CrNb2CN2 (I4/mmm)

The starting structure is that of NbN (Fm-3m), with 1/3 of the Nb replaced by Cr and 1/3 of the N replaced by C in one ordered arrangement.

Method
Structure relaxed by PBEsol in our DFT code. Relaxed separately: the hybrid HSE06 (our DFT code) and the machine-learned potential PET-OMat-S.

Computing times, on virtual CPUs of a shared AMD EPYC server
Method | k-points | One run
PBEsol (our DFT code) | 12×12×12 | 43 s on 1 CPU
v2-sregTM (VASP) | 12×12×12 | not given
r2SCAN (VASP) | 12×12×12 | not given
HISS (our DFT code) | 7×7×7 | 41 s on 4 CPUs
HSE06 (our DFT code) | 10×10×10 | 38 s on 8 CPUs
HSE06 (VASP) | 7×7×7 | not given
PET-OMat-S | n/a | under 1 s on 1 CPU
PBEsol+DMFT (w2dynamics) | 16×16×16 | not given
One run is the wall time to compute the 6-atom cell from scratch, at fixed geometry with those k-points, plus any analysis of its bands, orbitals and charges, which differs between methods. DMFT's k-points and times are for primitive cells, which can have fewer atoms, and one run covers its bands and all the iterations of its loop.

A machine-learned potential finds that this structure, once disturbed, distorts and gains at least 25 meV per atom. The formation energy's elemental references include diamond-cubic C. HSE06 tends to make a metal's bands too wide and its moments too large, so a GGA is often nearer to measurement. The density of states is a broadened average over interpolated bands, and can be 20% or more from the value at the Fermi level itself. Bulk CrNb2CN2 was computed with parallel spins. At its relaxed geometry under PBEsol, the lower of two antiparallel starts ends within 15 meV per magnetic atom, so the true order is left open.

Properties
Formation energy (eV/atom): PBEsol gives −0.746, HSE06 gives −0.685, PET-OMat-S gives −0.579
Spin moment per atom (μB): PBEsol gives 0.29, HSE06 gives 0.31
Volume per atom (Å³): PBEsol gives 10.17, HSE06 gives 10.36, PET-OMat-S gives 10.65
Bulk modulus (GPa): PBEsol gives 266, PET-OMat-S gives 224
Density of states at E_F (states/eV per atom): PBEsol gives 0.43, HSE06 gives 0.32
Shear modulus (GPa): PBEsol gives 138, PET-OMat-S gives 99

It has no band gap in PBEsol, and the states at the Fermi level are mainly Cr d and Nb d. It has none in HSE06 either. Dynamical mean-field theory (PBEsol+DMFT in w2dynamics; U = 5.7 eV and J = 0.7 eV on Cr d; U = 3.1 eV and J = 0.48 eV on Nb d; a static U of 6 eV on N p) describes the paramagnet at 600 K. Such results depend on U and J, and some true Mott insulators stay metals. The paramagnet is a bad metal, in which d electrons of Cr scatter too strongly to form quasiparticles, so it has no mass enhancement. It has unscreened d moments of up to 1.4 μB.

Stability
At 0 K, PBEsol finds no imaginary vibration at the zone centre, though PET-OMat-S finds it unstable, with imaginary vibration at the zone centre (down to 131i cm⁻¹).

Structure
The crystal is tetragonal, I4/mmm (No. 139), with a = 3.042 Å, c = 13.193 Å. Its sites are C 2a (0, 0, 0); N 4e (0, 0, 0.3366); Cr 2b (0, 0, 1/2); Nb 4e (0, 0, 0.1521).